Relaxed structures: NaAlSi

In strained NaAlSi, one Si atom in 8 was replaced by Cu, As or Sn. All runs used one cell of 24 atoms, in which the atoms and the lattice normal to the strained plane relaxed.

NaAlSi (Cmme), under -1% of biaxial strain in the (110) plane, relaxed in PBE (VASP):
{"group": "Cmme", "cell": {"a": 5.787, "b": 5.896, "c": 7.275}, "sites": [["Al", "4a", 0.25, 0, 0], ["Na", "4g", 0, 0.25, 0.6359], ["Si", "4g", 0, 0.25, 0.2102]]}

Cu substituting for Si in NaAlSi (Cmme), under -1% of biaxial strain in the (110) plane, 1 in 8, relaxed in PBE (VASP):
{"group": "Fmm2", "cell": {"a": 11.574, "b": 11.764, "c": 14.55}, "sites": [["Al", "16e", 0.1243, 0.1253, 0.0006], ["Al", "16e", 0.1246, 0.1244, 0.4976], ["Cu", "4a", 0, 0, 0.907], ["Na", "4a", 0, 0, 0.1807], ["Na", "4a", 0, 0, 0.6839], ["Na", "8b", 0.25, 0.25, 0.1816], ["Na", "8c", 0, 0.2473, 0.8184], ["Na", "8d", 0.2474, 0, 0.8185], ["Si", "4a", 0, 0, 0.3918], ["Si", "8b", 0.25, 0.25, 0.3932], ["Si", "8c", 0, 0.247, 0.6054], ["Si", "8d", 0.2482, 0, 0.6048]]}

As substituting for Si in NaAlSi (Cmme), under -1% of biaxial strain in the (110) plane, 1 in 8, relaxed in PBE (VASP):
{"group": "Fmm2", "cell": {"a": 11.574, "b": 11.904, "c": 14.55}, "sites": [["Al", "16e", 0.1242, 0.1241, 0.4985], ["Al", "16e", 0.1287, 0.1292, 0.0031], ["As", "4a", 0, 0, 0.8972], ["Na", "4a", 0, 0, 0.1805], ["Na", "4a", 0, 0, 0.6791], ["Na", "8b", 0.25, 0.25, 0.1825], ["Na", "8c", 0, 0.2455, 0.3181], ["Na", "8d", 0.247, 0, 0.3181], ["Si", "4a", 0, 0, 0.3937], ["Si", "8b", 0.25, 0.25, 0.3945], ["Si", "8c", 0, 0.2495, 0.6042], ["Si", "8d", 0.2499, 0, 0.604]]}

Sn substituting for Si in NaAlSi (Cmme), under -1% of biaxial strain in the (110) plane, 1 in 8, relaxed in PBE (VASP):
{"group": "Fmm2", "cell": {"a": 11.574, "b": 11.974, "c": 14.55}, "sites": [["Al", "16e", 0.1257, 0.1252, 0.5008], ["Al", "16e", 0.127, 0.1281, 0.003], ["Na", "4a", 0, 0, 0.1803], ["Na", "4a", 0, 0, 0.6717], ["Na", "8b", 0.25, 0.25, 0.1843], ["Na", "8c", 0, 0.2425, 0.3178], ["Na", "8d", 0.2417, 0, 0.3168], ["Si", "4a", 0, 0, 0.3976], ["Si", "8b", 0.25, 0.25, 0.3967], ["Si", "8c", 0, 0.2492, 0.6065], ["Si", "8d", 0.249, 0, 0.1058], ["Sn", "4a", 0, 0, 0.8794]]}
